Relaxed structures: ScTiSnN

In ScTiSnN, one N atom in 8 (next to 6 Ti) was replaced by C or O. All runs used one cell of 32 atoms, in which the atoms and the lattice relaxed.

ScTiSnN (P-3m1), relaxed in HSEsol:
{"group": "P-3m1", "cell": {"a": 3.186, "c": 13.766}, "sites": [["N", "1a", 0, 0, 0], ["N", "1b", 0, 0, 0.5], ["Sc", "2d", "1/3", "2/3", 0.0867], ["Sn", "2d", "1/3", "2/3", 0.7383], ["Ti", "2d", "1/3", "2/3", 0.4273]]}

C substituting for N (next to 6 Ti) in ScTiSnN (P-3m1), 1 in 8, relaxed in r2SCAN:
{"group": "P-3m1", "cell": {"a": 6.448, "c": 13.957}, "sites": [["C", "1b", 0, 0, 0.5], ["N", "1a", 0, 0, 0], ["N", "3e", 0, 0.5, 0], ["N", "3f", 0, 0.5, 0.5], ["Sc", "2d", "1/3", "2/3", 0.9141], ["Sc", "6i", 0.1666, 0.3332, 0.0861], ["Sn", "2d", "1/3", "2/3", 0.2599], ["Sn", "6i", 0.1668, 0.3336, 0.7394], ["Ti", "2d", "1/3", "2/3", 0.5738], ["Ti", "6i", 0.1675, 0.3351, 0.4253]]}

C substituting for N (next to 6 Ti) in ScTiSnN (P-3m1), 1 in 8, relaxed in PBEsol:
{"group": "P-3m1", "cell": {"a": 6.389, "c": 13.884}, "sites": [["C", "1b", 0, 0, 0.5], ["N", "1a", 0, 0, 0], ["N", "3e", 0, 0.5, 0], ["N", "3f", 0, 0.5, 0.5], ["Sc", "2d", "1/3", "2/3", 0.9143], ["Sc", "6i", 0.1666, 0.3332, 0.0859], ["Sn", "2d", "1/3", "2/3", 0.2599], ["Sn", "6i", 0.1667, 0.3335, 0.7393], ["Ti", "2d", "1/3", "2/3", 0.5738], ["Ti", "6i", 0.1678, 0.3356, 0.4253]]}

C substituting for N (next to 6 Ti) in ScTiSnN (P-3m1), 1 in 8, relaxed in HSE06:
{"group": "P-3m1", "cell": {"a": 6.421, "c": 13.925}, "sites": [["C", "1b", 0, 0, 0.5], ["N", "1a", 0, 0, 0], ["N", "3e", 0, 0.5, 0], ["N", "3f", 0, 0.5, 0.5], ["Sc", "2d", "1/3", "2/3", 0.914], ["Sc", "6i", 0.1666, 0.3332, 0.0862], ["Sn", "2d", "1/3", "2/3", 0.2604], ["Sn", "6i", 0.1668, 0.3335, 0.739], ["Ti", "2d", "1/3", "2/3", 0.5729], ["Ti", "6i", 0.1675, 0.3349, 0.4261]]}

C substituting for N (next to 6 Ti) in ScTiSnN (P-3m1), 1 in 8, relaxed in HSEsol:
{"group": "P-3m1", "cell": {"a": 6.372, "c": 13.811}, "sites": [["C", "1b", 0, 0, 0.5], ["N", "1a", 0, 0, 0], ["N", "3e", 0, 0.5, 0], ["N", "3f", 0, 0.5, 0.5], ["Sc", "2d", "1/3", "2/3", 0.9139], ["Sc", "6i", 0.1666, 0.3332, 0.0864], ["Sn", "2d", "1/3", "2/3", 0.2604], ["Sn", "6i", 0.1667, 0.3335, 0.7389], ["Ti", "2d", "1/3", "2/3", 0.5732], ["Ti", "6i", 0.1676, 0.3353, 0.4259]]}

O substituting for N (next to 6 Ti) in ScTiSnN (P-3m1), 1 in 8, relaxed in r2SCAN:
{"group": "P-3m1", "cell": {"a": 6.471, "c": 13.848}, "sites": [["N", "1a", 0, 0, 0], ["N", "3e", 0, 0.5, 0], ["N", "3f", 0, 0.5, 0.5], ["O", "1b", 0, 0, 0.5], ["Sc", "2d", "1/3", "2/3", 0.9133], ["Sc", "6i", 0.1667, 0.3333, 0.0866], ["Sn", "2d", "1/3", "2/3", 0.2618], ["Sn", "6i", 0.1662, 0.3324, 0.7381], ["Ti", "2d", "1/3", "2/3", 0.5735], ["Ti", "6i", 0.1697, 0.3394, 0.4273]]}

O substituting for N (next to 6 Ti) in ScTiSnN (P-3m1), 1 in 8, relaxed in PBEsol:
{"group": "P-3m1", "cell": {"a": 6.409, "c": 13.777}, "sites": [["N", "1a", 0, 0, 0], ["N", "3e", 0, 0.5, 0], ["N", "3f", 0, 0.5, 0.5], ["O", "1b", 0, 0, 0.5], ["Sc", "2d", "1/3", "2/3", 0.9136], ["Sc", "6i", 0.1667, 0.3333, 0.0864], ["Sn", "2d", "1/3", "2/3", 0.2619], ["Sn", "6i", 0.1663, 0.3326, 0.7382], ["Ti", "2d", "1/3", "2/3", 0.5735], ["Ti", "6i", 0.1691, 0.3382, 0.4272]]}

O substituting for N (next to 6 Ti) in ScTiSnN (P-3m1), 1 in 8, relaxed in HSE06:
{"group": "P-3m1", "cell": {"a": 6.45, "c": 13.799}, "sites": [["N", "1a", 0, 0, 0], ["N", "3e", 0, 0.5, 0], ["N", "3f", 0, 0.5, 0.5], ["O", "1b", 0, 0, 0.5], ["Sc", "2d", "1/3", "2/3", 0.9132], ["Sc", "6i", 0.1666, 0.3333, 0.0867], ["Sn", "2d", "1/3", "2/3", 0.2622], ["Sn", "6i", 0.1662, 0.3323, 0.7376], ["Ti", "2d", "1/3", "2/3", 0.5724], ["Ti", "6i", 0.1697, 0.3395, 0.4283]]}

O substituting for N (next to 6 Ti) in ScTiSnN (P-3m1), 1 in 8, relaxed in HSEsol:
{"group": "P-3m1", "cell": {"a": 6.396, "c": 13.692}, "sites": [["N", "1a", 0, 0, 0], ["N", "3e", 0, 0.5, 0], ["N", "3f", 0, 0.5, 0.5], ["O", "1b", 0, 0, 0.5], ["Sc", "2d", "1/3", "2/3", 0.913], ["Sc", "6i", 0.1666, 0.3333, 0.0869], ["Sn", "2d", "1/3", "2/3", 0.2624], ["Sn", "6i", 0.1662, 0.3324, 0.7376], ["Ti", "2d", "1/3", "2/3", 0.5726], ["Ti", "6i", 0.1693, 0.3385, 0.4281]]}
